Relaxed structures: Cs4AuBr3

In Cs4AuBr3, one Br atom in 12 (site 1 of 2) was replaced by Se or Te. All runs used one cell of 32 atoms, in which the atoms and the lattice relaxed.

Cs4AuBr3 (Cmmm), relaxed in LC-ωPBE:
{"group": "Cmmm", "cell": {"a": 10.41, "b": 14.701, "c": 5.192}, "sites": [["Au", "2c", 0, 0.5, 0.5], ["Br", "2d", 0, 0, 0.5], ["Br", "4e", 0.25, 0.25, 0], ["Cs", "4g", 0.2469, 0, 0], ["Cs", "4j", 0, 0.2487, 0.5]]}

Se substituting for Br (site 1 of 2) in Cs4AuBr3 (Cmmm), 1 in 12, spin-polarized, relaxed in HSE06:
{"group": "Immm", "cell": {"a": 10.378, "b": 14.78, "c": 21.009}, "sites": [["Au", "2b", 0, 0.5, 0.5], ["Au", "2d", 0, 0.5, 0], ["Au", "4j", 0, 0.5, 0.2495], ["Br", "2c", 0, 0, 0.5], ["Br", "4i", 0, 0, 0.2518], ["Br", "16o", 0.2491, 0.25, 0.3747], ["Cs", "4g", 0, 0.2509, 0], ["Cs", "4h", 0, 0.249, 0.5], ["Cs", "8l", 0, 0.2486, 0.2498], ["Cs", "8m", 0.2467, 0, 0.1276], ["Cs", "8m", 0.2472, 0, 0.3756], ["Se", "2a", 0, 0, 0]]}

Se substituting for Br (site 1 of 2) in Cs4AuBr3 (Cmmm), 1 in 12, spin-polarized, relaxed in PBEsol:
{"group": "Immm", "cell": {"a": 10.143, "b": 14.345, "c": 20.31}, "sites": [["Au", "2b", 0, 0.5, 0.5], ["Au", "2d", 0, 0.5, 0], ["Au", "4j", 0, 0.5, 0.251], ["Br", "2c", 0, 0, 0.5], ["Br", "4i", 0, 0, 0.2509], ["Br", "16o", 0.2498, 0.2494, 0.3748], ["Cs", "4g", 0, 0.2503, 0], ["Cs", "4h", 0, 0.2512, 0.5], ["Cs", "8l", 0, 0.2502, 0.2499], ["Cs", "8m", 0.2499, 0.5, 0.125], ["Cs", "8m", 0.2499, 0, 0.1252], ["Se", "2a", 0, 0, 0]]}

Se substituting for Br (site 1 of 2) in Cs4AuBr3 (Cmmm), 1 in 12, spin-polarized, relaxed in r2SCAN:
{"group": "Immm", "cell": {"a": 10.282, "b": 14.646, "c": 20.792}, "sites": [["Au", "2b", 0, 0.5, 0.5], ["Au", "2d", 0, 0.5, 0], ["Au", "4j", 0, 0.5, 0.2495], ["Br", "2c", 0, 0, 0.5], ["Br", "4i", 0, 0, 0.2515], ["Br", "16o", 0.249, 0.25, 0.3748], ["Cs", "4g", 0, 0.2528, 0], ["Cs", "4h", 0, 0.2504, 0.5], ["Cs", "8l", 0, 0.2497, 0.2495], ["Cs", "8m", 0.2494, 0, 0.1271], ["Cs", "8m", 0.2498, 0, 0.3755], ["Se", "2a", 0, 0, 0]]}

Se substituting for Br (site 1 of 2) in Cs4AuBr3 (Cmmm), 1 in 12, spin-polarized, relaxed in r2SCAN+D3(BJ)-ATM:
{"group": "Immm", "cell": {"a": 10.196, "b": 14.532, "c": 20.657}, "sites": [["Au", "2b", 0, 0.5, 0.5], ["Au", "2d", 0, 0.5, 0], ["Au", "4j", 0, 0.5, 0.2495], ["Br", "2c", 0, 0, 0.5], ["Br", "4i", 0, 0, 0.2515], ["Br", "16o", 0.2491, 0.25, 0.3748], ["Cs", "4g", 0, 0.253, 0], ["Cs", "4h", 0, 0.2505, 0.5], ["Cs", "8l", 0, 0.25, 0.2495], ["Cs", "8m", 0.2497, 0, 0.127], ["Cs", "8m", 0.2499, 0.5, 0.1245], ["Se", "2a", 0, 0, 0]]}

Se substituting for Br (site 1 of 2) in Cs4AuBr3 (Cmmm), 1 in 12, spin-polarized, relaxed in LC-ωPBE (doubtful: the run may have ended in a false, metastable or unconverged electronic or spin state):
{"group": "Immm", "cell": {"a": 10.296, "b": 14.676, "c": 21.0}, "sites": [["Au", "2b", 0, 0.5, 0.5], ["Au", "2d", 0, 0.5, 0], ["Au", "4j", 0, 0.5, 0.2488], ["Br", "2c", 0, 0, 0.5], ["Br", "4i", 0, 0, 0.2518], ["Br", "16o", 0.2498, 0.2498, 0.3749], ["Cs", "4g", 0, 0.2495, 0], ["Cs", "4h", 0, 0.249, 0.5], ["Cs", "8l", 0, 0.2485, 0.2499], ["Cs", "8m", 0.2467, 0, 0.3755], ["Cs", "8m", 0.2473, 0, 0.1277], ["Se", "2a", 0, 0, 0]]}

Te substituting for Br (site 1 of 2) in Cs4AuBr3 (Cmmm), 1 in 12, spin-polarized, relaxed in HSE06:
{"group": "Immm", "cell": {"a": 10.496, "b": 14.794, "c": 20.967}, "sites": [["Au", "2b", 0, 0.5, 0.5], ["Au", "2d", 0, 0.5, 0], ["Au", "4j", 0, 0.5, 0.2442], ["Br", "2c", 0, 0, 0.5], ["Br", "4i", 0, 0, 0.2517], ["Br", "16o", 0.2495, 0.2492, 0.375], ["Cs", "4g", 0, 0.2564, 0], ["Cs", "4h", 0, 0.2505, 0.5], ["Cs", "8l", 0, 0.2475, 0.249], ["Cs", "8m", 0.2431, 0.5, 0.3694], ["Cs", "8m", 0.2441, 0, 0.3758], ["Te", "2a", 0, 0, 0]]}

Te substituting for Br (site 1 of 2) in Cs4AuBr3 (Cmmm), 1 in 12, spin-polarized, relaxed in PBEsol:
{"group": "Immm", "cell": {"a": 10.131, "b": 14.398, "c": 20.483}, "sites": [["Au", "2b", 0, 0.5, 0.5], ["Au", "2d", 0, 0.5, 0], ["Au", "4j", 0, 0.5, 0.2455], ["Br", "2c", 0, 0, 0.5], ["Br", "4i", 0, 0, 0.252], ["Br", "16o", 0.2483, 0.2494, 0.3746], ["Cs", "4g", 0, 0.2576, 0], ["Cs", "4h", 0, 0.2521, 0.5], ["Cs", "8l", 0, 0.2493, 0.2487], ["Cs", "8m", 0.2421, 0.5, 0.369], ["Cs", "8m", 0.248, 0, 0.3761], ["Te", "2a", 0, 0, 0]]}

Te substituting for Br (site 1 of 2) in Cs4AuBr3 (Cmmm), 1 in 12, spin-polarized, relaxed in r2SCAN:
{"group": "Immm", "cell": {"a": 10.393, "b": 14.635, "c": 20.783}, "sites": [["Au", "2b", 0, 0.5, 0.5], ["Au", "2d", 0, 0.5, 0], ["Au", "4j", 0, 0.5, 0.2426], ["Br", "2c", 0, 0, 0.5], ["Br", "4i", 0, 0, 0.2516], ["Br", "16o", 0.2493, 0.2497, 0.3751], ["Cs", "4g", 0, 0.2569, 0], ["Cs", "4h", 0, 0.2521, 0.5], ["Cs", "8l", 0, 0.2489, 0.249], ["Cs", "8m", 0.2394, 0.5, 0.3688], ["Cs", "8m", 0.2464, 0, 0.3762], ["Te", "2a", 0, 0, 0]]}

Te substituting for Br (site 1 of 2) in Cs4AuBr3 (Cmmm), 1 in 12, spin-polarized, relaxed in r2SCAN+D3(BJ)-ATM:
{"group": "Immm", "cell": {"a": 10.218, "b": 14.593, "c": 20.756}, "sites": [["Au", "2b", 0, 0.5, 0.5], ["Au", "2d", 0, 0.5, 0], ["Au", "4j", 0, 0.5, 0.2446], ["Br", "2c", 0, 0, 0.5], ["Br", "4i", 0, 0, 0.252], ["Br", "16o", 0.2475, 0.2498, 0.3744], ["Cs", "4g", 0, 0.2595, 0], ["Cs", "4h", 0, 0.2512, 0.5], ["Cs", "8l", 0, 0.249, 0.2485], ["Cs", "8m", 0.2425, 0.5, 0.3682], ["Cs", "8m", 0.2477, 0, 0.3765], ["Te", "2a", 0, 0, 0]]}

Te substituting for Br (site 1 of 2) in Cs4AuBr3 (Cmmm), 1 in 12, spin-polarized, relaxed in LC-ωPBE (doubtful: the run may have ended in a false, metastable or unconverged electronic or spin state):
{"group": "Immm", "cell": {"a": 10.287, "b": 14.751, "c": 21.137}, "sites": [["Au", "2b", 0, 0.5, 0.5], ["Au", "2d", 0, 0.5, 0], ["Au", "4j", 0, 0.5, 0.2438], ["Br", "2c", 0, 0, 0.5], ["Br", "4i", 0, 0, 0.2524], ["Br", "16o", 0.2482, 0.2497, 0.3744], ["Cs", "4g", 0, 0.2572, 0], ["Cs", "4h", 0, 0.2498, 0.5], ["Cs", "8l", 0, 0.2475, 0.2487], ["Cs", "8m", 0.2445, 0, 0.3766], ["Cs", "8m", 0.2455, 0.5, 0.3672], ["Te", "2a", 0, 0, 0]]}
